LaGaOSeS (P21/m)

This crystal was modelled from LaGaOS2 (Pbcm) by replacing 50% of the S by Se in an ordered pattern.

How was it computed?
r2SCAN: meta-GGA DFT, gave the structure
HSE06: hybrid DFT, relaxed for itself
PBEsol: plane-wave DFT, relaxed for itself

Computing times, on virtual CPUs of a shared AMD EPYC server
Method | k-points | One run
r2SCAN | 4×2×4 | 78 s on 1 CPU
PBEsol | 4×2×4 | 45 s on 1 CPU
r2SCAN+D3(BJ)-ATM | 4×2×4 | 66 s on 1 CPU
HSE12s+SOC | 3×2×3 | 2.6 min on 12 CPUs
HSE06 | 3×2×3 | 75 s on 2 CPUs
One run is the wall time to compute the 20-atom cell from scratch, at fixed geometry with those k-points, plus any analysis of its bands, orbitals and charges, which differs between methods. Semilocal runs correct the energies, forces and stresses of HSE12s+SOC and HSE06 for a coarse k-mesh, and a single run's time leaves them out.

The formation energy's elemental references include the S8 molecule. The HSE06 k-mesh is coarse, which can put its gap about 0.05 eV off.

Where are the atoms?
The crystal is monoclinic (P21/m). Its primitive cell in POSCAR format:
LaGaOSeS
1.0
5.9218 0.0164 0
0.0325 11.6944 0
0 0 5.6333
O Se S Ga La
4 4 4 4 4
Direct
0.3763 0.2483 0.0009
0.6237 0.7517 0.9991
0.6237 0.7517 0.5009
0.3763 0.2483 0.4991
0.0974 0.8449 0.25
0.9026 0.1551 0.75
0.3373 0.5094 0.25
0.6627 0.4906 0.75
0.1021 0.656 0.75
0.8979 0.344 0.25
0.3435 0.9909 0.75
0.6565 0.0091 0.25
0.4909 0.8371 0.25
0.5091 0.1629 0.75
0.4758 0.6723 0.75
0.5242 0.3277 0.25
0.1552 0.1091 0.25
0.8448 0.8909 0.75
0.1572 0.3932 0.75
0.8428 0.6068 0.25

What does the calculation predict?
Method | Band gap (eV) | Formation energy (eV/atom) | Volume per atom (Å³) | Mean static permittivity
r2SCAN | 2.13 | −2.094 | 19.51 | 22.0
HSE06 | 2.77 | −2.005 | 19.37 | n/a
PBEsol | 1.65 | −1.888 | 18.85 | 22.8

In r2SCAN the gap is direct; the valence edge is mainly Se p and S p; the conduction edge is mainly La d and La f.

What is known of its stability?
At 0 K, r2SCAN finds no imaginary vibration at the zone centre. Its r2SCAN energy of mixing from LaGaOS2 and LaGaOSe2 in the Pbcm structure is +7 meV/atom.